Relaxed structures: Zr2AlC

Biaxial strain was applied to Zr2AlC in the (0001) plane. Positive strain is tensile. Indices refer to the conventional cell of the ordered crystal (P63/mmc). The atoms and the rest of the lattice relaxed, so that the only stress is the imposed one.

Zr2AlC (P63/mmc), -1% biaxial strain in the (0001) plane, relaxed in r2SCAN (VASP):
{"group": "P6_3/mmc", "cell": {"a": 3.285, "c": 14.672}, "sites": [["Al", "2d", "1/3", "2/3", 0.75], ["C", "2a", 0, 0, 0], ["Zr", "4f", "1/3", "2/3", 0.0868]]}

Zr2AlC (P63/mmc), -1% biaxial strain in the (0001) plane, relaxed in PBEsol (VASP):
{"group": "P6_3/mmc", "cell": {"a": 3.258, "c": 14.606}, "sites": [["Al", "2d", "1/3", "2/3", 0.75], ["C", "2a", 0, 0, 0], ["Zr", "4f", "1/3", "2/3", 0.0865]]}

Zr2AlC (P63/mmc), -2% biaxial strain in the (0001) plane, relaxed in r2SCAN (VASP):
{"group": "P6_3/mmc", "cell": {"a": 3.252, "c": 14.754}, "sites": [["Al", "2d", "1/3", "2/3", 0.75], ["C", "2a", 0, 0, 0], ["Zr", "4f", "1/3", "2/3", 0.0869]]}

Zr2AlC (P63/mmc), -2% biaxial strain in the (0001) plane, relaxed in PBEsol (VASP):
{"group": "P6_3/mmc", "cell": {"a": 3.225, "c": 14.692}, "sites": [["Al", "2d", "1/3", "2/3", 0.75], ["C", "2a", 0, 0, 0], ["Zr", "4f", "1/3", "2/3", 0.0866]]}

Zr2AlC (P63/mmc), -3% biaxial strain in the (0001) plane, relaxed in r2SCAN (VASP):
{"group": "P6_3/mmc", "cell": {"a": 3.219, "c": 14.842}, "sites": [["Al", "2d", "1/3", "2/3", 0.75], ["C", "2a", 0, 0, 0], ["Zr", "4f", "1/3", "2/3", 0.087]]}

Zr2AlC (P63/mmc), -3% biaxial strain in the (0001) plane, relaxed in PBEsol (VASP):
{"group": "P6_3/mmc", "cell": {"a": 3.192, "c": 14.787}, "sites": [["Al", "2d", "1/3", "2/3", 0.75], ["C", "2a", 0, 0, 0], ["Zr", "4f", "1/3", "2/3", 0.0868]]}

Zr2AlC (P63/mmc), -3% biaxial strain in the (0001) plane, other dimensions held, relaxed in r2SCAN (VASP):
{"group": "P6_3/mmc", "cell": {"a": 3.219, "c": 14.591}, "sites": [["Al", "2d", "1/3", "2/3", 0.75], ["C", "2a", 0, 0, 0], ["Zr", "4f", "1/3", "2/3", 0.0879]]}

Zr2AlC (P63/mmc), -3% biaxial strain in the (0001) plane, other dimensions held, relaxed in PBEsol (VASP):
{"group": "P6_3/mmc", "cell": {"a": 3.192, "c": 14.522}, "sites": [["Al", "2d", "1/3", "2/3", 0.75], ["C", "2a", 0, 0, 0], ["Zr", "4f", "1/3", "2/3", 0.0877]]}
